Relaxed structures: MoAl3

In MoAl3, every Mo atom was replaced by Nb, Ta or W. Each began in the structure of MoAl3, and the atoms and the lattice relaxed within its symmetry.

NbAl3 (I4/mmm), held on the lattice of MoAl3, relaxed in PBEsol (Quantum ESPRESSO):
{"group": "I4/mmm", "cell": {"a": 3.775, "c": 8.317}, "sites": [["Al", "2b", 0, 0, 0.5], ["Al", "4d", 0, 0.5, 0.25], ["Nb", "2a", 0, 0, 0]]}
